Relaxed structures: TaNbCo3Cu

Biaxial strain was applied to TaNbCo3Cu in the (0001) plane. Positive strain is tensile. Indices refer to the conventional cell of the ordered crystal (R3m). On the cubic axes of the simpler crystal in which Co and Cu aren't told apart, (0001) is of the type {111}. The atoms and the rest of the lattice relaxed, so that the only stress is the imposed one.

TaNbCo3Cu (R3m), relaxed in rev-vdW-DF2 (VASP):
{"group": "R3m", "cell": {"a": 4.799, "c": 11.476}, "sites": [["Co", "9b", 0.1677, 0.3353, 0.4573], ["Cu", "3a", 0, 0, 0.6232], ["Nb", "3a", 0, 0, 0.2535], ["Ta", "3a", 0, 0, 0.0015]]}

TaNbCo3Cu (R3m), relaxed in SG4 (VASP):
{"group": "R3m", "cell": {"a": 4.768, "c": 11.411}, "sites": [["Co", "9b", 0.1673, 0.3347, 0.4577], ["Cu", "3a", 0, 0, 0.6238], ["Nb", "3a", 0, 0, 0.2525], ["Ta", "3a", 0, 0, 0.0007]]}

TaNbCo3Cu (R3m), relaxed in r2SCAN+SOC (our DFT code):
{"group": "R3m", "cell": {"a": 4.79, "c": 11.429}, "sites": [["Co", "9b", 0.1673, 0.3345, 0.458], ["Cu", "3a", 0, 0, 0.6242], ["Nb", "3a", 0, 0, 0.2523], ["Ta", "3a", 0, 0, 0.9996]]}

TaNbCo3Cu (R3m), relaxed in HSE12s (our DFT code):
{"group": "R3m", "cell": {"a": 4.849, "c": 11.289}, "sites": [["Co", "9b", 0.1668, 0.3336, 0.458], ["Cu", "3a", 0, 0, 0.6244], ["Nb", "3a", 0, 0, 0.2606], ["Ta", "3a", 0, 0, 0.991]]}

TaNbCo3Cu (R3m), -1.5% biaxial strain in the (0001) plane, relaxed in r2SCAN (our DFT code):
{"group": "R3m", "cell": {"a": 4.717, "c": 11.574}, "sites": [["Co", "9b", 0.0009, 0.5004, 0.8753], ["Cu", "3a", 0, 0, 0.3756], ["Nb", "3a", 0, 0, 0.7494], ["Ta", "3a", 0, 0, 0.999]]}

TaNbCo3Cu (R3m), -1.5% biaxial strain in the (0001) plane, relaxed in PBEsol (our DFT code):
{"group": "R3m", "cell": {"a": 4.695, "c": 11.536}, "sites": [["Co", "9b", 0.0009, 0.5005, 0.8755], ["Cu", "3a", 0, 0, 0.3759], ["Nb", "3a", 0, 0, 0.7492], ["Ta", "3a", 0, 0, 0.9985]]}

TaNbCo3Cu (R3m), -1.5% biaxial strain in the (0001) plane, relaxed in r2SCAN+SOC (our DFT code):
{"group": "R3m", "cell": {"a": 4.718, "c": 11.561}, "sites": [["Co", "9b", 0.1671, 0.3341, 0.4581], ["Cu", "3a", 0, 0, 0.6245], ["Nb", "3a", 0, 0, 0.2504], ["Ta", "3a", 0, 0, 0.0007]]}

TaNbCo3Cu (R3m), -1.5% biaxial strain in the (0001) plane, relaxed in HSE06 (our DFT code):
{"group": "R3m", "cell": {"a": 4.742, "c": 11.435}, "sites": [["Co", "9b", 0.1669, 0.3338, 0.4581], ["Cu", "3a", 0, 0, 0.6246], ["Nb", "3a", 0, 0, 0.2521], ["Ta", "3a", 0, 0, 0.9989]]}

TaNbCo3Cu (R3m), +1.5% biaxial strain in the (0001) plane, relaxed in r2SCAN (our DFT code):
{"group": "R3m", "cell": {"a": 4.861, "c": 11.313}, "sites": [["Co", "9b", 0.1676, 0.3352, 0.4575], ["Cu", "3a", 0, 0, 0.6234], ["Nb", "3a", 0, 0, 0.2546], ["Ta", "3a", 0, 0, 0.9995]]}

TaNbCo3Cu (R3m), +1.5% biaxial strain in the (0001) plane, relaxed in PBEsol (our DFT code):
{"group": "R3m", "cell": {"a": 4.838, "c": 11.279}, "sites": [["Co", "9b", 0.1676, 0.3353, 0.4574], ["Cu", "3a", 0, 0, 0.6233], ["Nb", "3a", 0, 0, 0.2543], ["Ta", "3a", 0, 0, 0.0003]]}

TaNbCo3Cu (R3m), +1.5% biaxial strain in the (0001) plane, relaxed in r2SCAN+SOC (our DFT code):
{"group": "R3m", "cell": {"a": 4.862, "c": 11.308}, "sites": [["Co", "9b", 0.1675, 0.3349, 0.4578], ["Cu", "3a", 0, 0, 0.6239], ["Nb", "3a", 0, 0, 0.254], ["Ta", "3a", 0, 0, 0.9988]]}

TaNbCo3Cu (R3m), +1.5% biaxial strain in the (0001) plane, relaxed in HSE06 (our DFT code):
{"group": "R3m", "cell": {"a": 4.886, "c": 11.189}, "sites": [["Co", "9b", 0.1671, 0.3341, 0.4573], ["Cu", "3a", 0, 0, 0.6236], ["Nb", "3a", 0, 0, 0.2592], ["Ta", "3a", 0, 0, 0.9953]]}

TaNbCo3Cu (R3m), +3% biaxial strain in the (0001) plane, relaxed in r2SCAN (our DFT code):
{"group": "R3m", "cell": {"a": 4.933, "c": 11.195}, "sites": [["Co", "9b", 0.1679, 0.3358, 0.4572], ["Cu", "3a", 0, 0, 0.623], ["Nb", "3a", 0, 0, 0.2564], ["Ta", "3a", 0, 0, 0.999]]}

TaNbCo3Cu (R3m), +3% biaxial strain in the (0001) plane, relaxed in PBEsol (our DFT code):
{"group": "R3m", "cell": {"a": 4.91, "c": 11.161}, "sites": [["Co", "9b", 0.1679, 0.3358, 0.4571], ["Cu", "3a", 0, 0, 0.6229], ["Nb", "3a", 0, 0, 0.2558], ["Ta", "3a", 0, 0, 0.9999]]}

TaNbCo3Cu (R3m), +3% biaxial strain in the (0001) plane, relaxed in rev-vdW-DF2 (VASP):
{"group": "R3m", "cell": {"a": 4.943, "c": 11.226}, "sites": [["Co", "9b", 0.1684, 0.3367, 0.4569], ["Cu", "3a", 0, 0, 0.6224], ["Nb", "3a", 0, 0, 0.2566], ["Ta", "3a", 0, 0, 0.0003]]}

TaNbCo3Cu (R3m), +3% biaxial strain in the (0001) plane, relaxed in SG4 (VASP):
{"group": "R3m", "cell": {"a": 4.911, "c": 11.168}, "sites": [["Co", "9b", 0.1679, 0.3358, 0.4571], ["Cu", "3a", 0, 0, 0.6229], ["Nb", "3a", 0, 0, 0.2559], ["Ta", "3a", 0, 0, 0.9998]]}

TaNbCo3Cu (R3m), +3% biaxial strain in the (0001) plane, relaxed in r2SCAN+SOC (our DFT code):
{"group": "R3m", "cell": {"a": 4.934, "c": 11.193}, "sites": [["Co", "9b", 0.1677, 0.3354, 0.4576], ["Cu", "3a", 0, 0, 0.6235], ["Nb", "3a", 0, 0, 0.2556], ["Ta", "3a", 0, 0, 0.9981]]}

TaNbCo3Cu (R3m), +3% biaxial strain in the (0001) plane, relaxed in HSE06 (our DFT code):
{"group": "R3m", "cell": {"a": 4.958, "c": 11.086}, "sites": [["Co", "9b", 0.1671, 0.3341, 0.4572], ["Cu", "3a", 0, 0, 0.6234], ["Nb", "3a", 0, 0, 0.2616], ["Ta", "3a", 0, 0, 0.9934]]}

TaNbCo3Cu (R3m), +3% biaxial strain in the (0001) plane, relaxed in HSE12s (our DFT code):
{"group": "R3m", "cell": {"a": 4.996, "c": 11.079}, "sites": [["Co", "9b", 0.1668, 0.3336, 0.458], ["Cu", "3a", 0, 0, 0.6244], ["Nb", "3a", 0, 0, 0.2636], ["Ta", "3a", 0, 0, 0.988]]}

TaNbCo3Cu (R3m), +3% biaxial strain in the (0001) plane, other dimensions held, relaxed in r2SCAN (our DFT code):
{"group": "R3m", "cell": {"a": 4.933, "c": 11.439}, "sites": [["Co", "9b", 0.168, 0.3359, 0.457], ["Cu", "3a", 0, 0, 0.6228], ["Nb", "3a", 0, 0, 0.2564], ["Ta", "3a", 0, 0, 0.9998]]}

TaNbCo3Cu (R3m), +3% biaxial strain in the (0001) plane, other dimensions held, relaxed in PBEsol (our DFT code):
{"group": "R3m", "cell": {"a": 4.91, "c": 11.402}, "sites": [["Co", "9b", 0.1679, 0.3358, 0.457], ["Cu", "3a", 0, 0, 0.6228], ["Nb", "3a", 0, 0, 0.2558], ["Ta", "3a", 0, 0, 0.0005]]}

TaNbCo3Cu (R3m), +3% biaxial strain in the (0001) plane, other dimensions held, relaxed in r2SCAN+SOC (our DFT code):
{"group": "R3m", "cell": {"a": 4.934, "c": 11.428}, "sites": [["Co", "9b", 0.1677, 0.3354, 0.4575], ["Cu", "3a", 0, 0, 0.6235], ["Nb", "3a", 0, 0, 0.2553], ["Ta", "3a", 0, 0, 0.9986]]}

TaNbCo3Cu (R3m), +3% biaxial strain in the (0001) plane, other dimensions held, relaxed in HSE06 (our DFT code):
{"group": "R3m", "cell": {"a": 4.958, "c": 11.305}, "sites": [["Co", "9b", 0.1669, 0.3339, 0.4573], ["Cu", "3a", 0, 0, 0.6236], ["Nb", "3a", 0, 0, 0.2617], ["Ta", "3a", 0, 0, 0.993]]}
